Relaxed structures: CdZnPF

Films of CdZnPF with (11-20) faces were cut to different thicknesses. Each has the bulk's composition, and bare surfaces. Indices refer to the conventional cell of the ordered crystal (P-6m2). The in-plane lattice was held at the bulk's, and all atoms relaxed.

CdZnPF (P-6m2), relaxed in LDA (GPAW):
{"group": "P-6m2", "cell": {"a": 4.022, "c": 4.995}, "sites": [["Cd", "1f", "2/3", "1/3", 0.5], ["F", "1b", 0, 0, 0.5], ["P", "1e", "2/3", "1/3", 0], ["Zn", "1a", 0, 0, 0]]}

CdZnPF (P-6m2), relaxed in PBEsol (SIESTA):
{"group": "P-6m2", "cell": {"a": 4.106, "c": 5.042}, "sites": [["Cd", "1f", "2/3", "1/3", 0.5], ["F", "1b", 0, 0, 0.5], ["P", "1e", "2/3", "1/3", 0], ["Zn", "1a", 0, 0, 0]]}

The (11-20) surface of CdZnPF (P-6m2), 4.0 Å film, relaxed in LDA (GPAW):
8
Lattice="4.9955 0 0 0 6.9658 0 0 0 15.0179" pbc="T T F"
Cd 0.307 5.516 6.102
P 2.805 5.516 6.094
F 0.307 0.287 7.514
Zn 2.805 0.291 7.51
F 0.307 3.77 7.504
Zn 2.805 3.774 7.508
Cd 0.307 2.033 8.916
P 2.805 2.033 8.924

The (11-20) surface of CdZnPF (P-6m2), 4.0 Å film, relaxed in PBEsol (SIESTA):
8
Lattice="5.0417 0 0 0 7.1118 0 0 0 15.0179" pbc="T T F"
Cd 0.31 5.63 6.097
P 2.831 5.63 6.051
F 0.31 0.297 7.508
Zn 2.831 0.296 7.51
F 0.31 3.853 7.51
Zn 2.831 3.852 7.508
Cd 0.31 2.074 8.921
P 2.831 2.075 8.967

The (11-20) surface of CdZnPF (P-6m2), 6.1 Å film, relaxed in LDA (GPAW):
12
Lattice="4.9955 0 0 0 6.9658 0 0 0 17.0358" pbc="T T F"
Cd 0.307 5.832 6.334
P 2.805 5.867 6.321
F 0.307 3.658 6.876
Zn 2.805 3.766 7.053
P 2.805 2.05 8.518
Cd 0.307 2.131 8.518
Zn 2.805 6.59 8.518
F 0.307 6.71 8.518
Zn 2.805 3.766 9.982
F 0.307 3.658 10.16
Cd 0.307 5.832 10.702
P 2.805 5.867 10.715

The (11-20) surface of CdZnPF (P-6m2), 6.1 Å film, relaxed in PBEsol (SIESTA):
12
Lattice="5.0417 0 0 0 7.1118 0 0 0 17.0358" pbc="T T F"
Cd 0.31 5.929 6.339
P 2.831 6.01 6.267
F 0.31 3.699 6.785
Zn 2.831 3.858 7.012
P 2.831 2.113 8.518
Cd 0.31 2.203 8.518
Zn 2.831 6.708 8.518
F 0.31 6.879 8.518
Zn 2.831 3.858 10.023
F 0.31 3.699 10.251
Cd 0.31 5.929 10.697
P 2.831 6.01 10.769

The (11-20) surface of CdZnPF (P-6m2), 8.1 Å film, relaxed in LDA (GPAW):
16
Lattice="4.9955 0 0 0 6.9658 0 0 0 19.0536" pbc="T T F"
Cd 0.307 5.624 6.19
P 2.805 5.693 6.17
Zn 2.805 3.866 7.443
F 0.307 4.145 7.981
F 0.307 6.926 8.072
Zn 2.805 6.782 8.209
P 2.805 2.089 8.773
Cd 0.307 2.026 9.144
Cd 0.307 5.509 9.91
P 2.805 5.572 10.281
Zn 2.805 3.299 10.844
F 0.307 3.443 10.982
F 0.307 0.663 11.073
Zn 2.805 0.383 11.611
Cd 0.307 2.141 12.864
P 2.805 2.21 12.884

The (11-20) surface of CdZnPF (P-6m2), 8.1 Å film, relaxed in PBEsol (SIESTA):
16
Lattice="5.0417 0 0 0 7.1118 0 0 0 19.0536" pbc="T T F"
Cd 0.31 5.705 6.121
P 2.831 5.788 6.072
Zn 2.831 4.034 7.543
F 0.31 4.186 7.931
F 0.31 7.074 8.019
Zn 2.831 6.968 8.1
P 2.831 2.144 8.819
Cd 0.31 2.031 9.196
Cd 0.31 5.587 9.858
P 2.831 5.7 10.235
Zn 2.831 3.412 10.953
F 0.31 3.518 11.034
F 0.31 0.63 11.123
Zn 2.831 0.478 11.511
Cd 0.31 2.149 12.932
P 2.831 2.232 12.981
